Monoclinic Cs2LaBiTe4 from first principles

This crystal was derived from Cs2LaBiSe4 (P2/m) by replacing Se by Te.

How was it computed?
Structure relaxed by r2SCAN in our DFT code. Also run on that structure: the hybrid HSE06 (PySCF). Relaxed separately: PBEsol (our DFT code) and the machine-learned potential PET-OMat-S.

Computing times, on virtual CPUs of a shared AMD EPYC server
Method | k-points | One run
r2SCAN (our DFT code) | 4×6×3 | 1.7 min on 1 CPU
PBEsol (our DFT code) | 4×6×3 | 47 s on 1 CPU
r2SCAN+D4 (our DFT code) | 4×6×3 | 38 s on 1 CPU
TPSSh (VASP) | 2×3×2 | not given
HSE06 (PySCF) | 2×3×2 | not given
PET-OMat-S | n/a | under 1 s on 1 CPU
One run is the wall time to compute the 8-atom cell from scratch, at fixed geometry with those k-points, plus any analysis of its bands, orbitals and charges, which differs between methods.

Spin-orbit coupling is left out of the properties listed below, though the crystal holds Bi and Te.

Where are the atoms?
The crystal is monoclinic (P2/m). Its primitive cell in extended XYZ format, in Å:
8
Lattice="8.1579 0 0.0077 0 4.7038 0 -2.7261 0 8.9196" pbc="T T T"
Te 0.039 0 6.21
Te 5.393 0 2.717
Te 1.403 2.352 2.735
Te 4.029 2.352 6.192
Cs 0 0 0
Cs 4.079 2.352 0.004
La -1.363 2.352 4.46
Bi 2.716 0 4.464

Cs has 6 Te at 3.82 to 3.87 Å; La has 6 Te at 3.25 to 3.26 Å; Bi has 6 Te at 3.20 Å.

What does the calculation predict?
Band gap (eV): r2SCAN gives 1.78, HSE06 gives 1.94, PBEsol gives 1.44
Formation energy (eV/atom): r2SCAN gives −1.247, PBEsol gives −1.029, PET-OMat-S gives −1.061
Volume per atom (Å³): r2SCAN gives 42.80, PBEsol gives 40.80, PET-OMat-S gives 43.28
Mean static permittivity: PBEsol gives 20.9
Bulk modulus (GPa): PBEsol gives 27, PET-OMat-S gives 24
Harmonic-mean hole mass (m_e): r2SCAN gives 0.62, PBEsol gives 0.54

In r2SCAN the gap is indirect; the valence edge is mainly Te p.

What is known of its stability?
At 0 K, r2SCAN finds no imaginary vibration at the zone centre.